Relaxed structures: MoSSe

In strained MoSSe, one Mo atom in 8 was replaced by Cr, Sb or Re. All runs used one cell of 24 atoms, in which the atoms and the lattice normal to the strained plane relaxed.

Cr substituting for Mo in MoSSe (P-3m1), under -3% of biaxial strain in the (0001) plane (on the ordered crystal's own axes), 1 in 8, relaxed in PBE+D3(BJ) (VASP) (doubtful):
{"group": "P3m1", "cell": {"a": 6.231, "c": 12.524}, "sites": [["Cr", "1a", 0, 0, 0.2408], ["Mo", "1b", "1/3", "2/3", 0.7603], ["Mo", "3d", 0.0017, 0.5008, 0.2394], ["Mo", "3d", 0.3333, 0.1667, 0.7602], ["S", "1a", 0, 0, 0.885], ["S", "1b", "1/3", "2/3", 0.1137], ["S", "3d", 0.3212, 0.1606, 0.1191], ["S", "3d", 0.5001, 0.0003, 0.8852], ["Se", "1a", 0, 0, 0.6207], ["Se", "1b", "1/3", "2/3", 0.3795], ["Se", "3d", 0.3245, 0.1623, 0.3756], ["Se", "3d", 0.5001, 0.0001, 0.6205]]}

Sb substituting for Mo in MoSSe (P-3m1), under -3% of biaxial strain in the (0001) plane (on the ordered crystal's own axes), 1 in 8, spin-polarized, relaxed in PBE+D3(BJ) (VASP):
{"group": "P3m1", "cell": {"a": 6.231, "c": 12.779}, "sites": [["Mo", "1b", "1/3", "2/3", 0.7611], ["Mo", "3d", 0.001, 0.5005, 0.2411], ["Mo", "3d", 0.3335, 0.1668, 0.7614], ["S", "1a", 0, 0, 0.8838], ["S", "1b", "1/3", "2/3", 0.1204], ["S", "3d", 0.0009, 0.5004, 0.8837], ["S", "3d", 0.3669, 0.1835, 0.1068], ["Sb", "1a", 0, 0, 0.2218], ["Se", "1a", 0, 0, 0.6246], ["Se", "1b", "1/3", "2/3", 0.3773], ["Se", "3d", 0.0004, 0.5002, 0.6244], ["Se", "3d", 0.3493, 0.1746, 0.3863]]}

Re substituting for Mo in MoSSe (P-3m1), under -3% of biaxial strain in the (0001) plane (on the ordered crystal's own axes), 1 in 8, relaxed in PBE+D3(BJ) (VASP):
{"group": "P3m1", "cell": {"a": 6.231, "c": 12.523}, "sites": [["Mo", "1b", "1/3", "2/3", 0.7601], ["Mo", "3d", 0.0008, 0.5004, 0.2396], ["Mo", "3d", 0.3334, 0.1667, 0.76], ["Re", "1a", 0, 0, 0.2391], ["S", "1a", 0, 0, 0.8849], ["S", "1b", "1/3", "2/3", 0.1138], ["S", "3d", 0.3313, 0.1656, 0.1148], ["S", "3d", 0.5, 0.0001, 0.885], ["Se", "1a", 0, 0, 0.62], ["Se", "1b", "1/3", "2/3", 0.3811], ["Se", "3d", 0, 0.5, 0.62], ["Se", "3d", 0.3334, 0.1667, 0.3809]]}
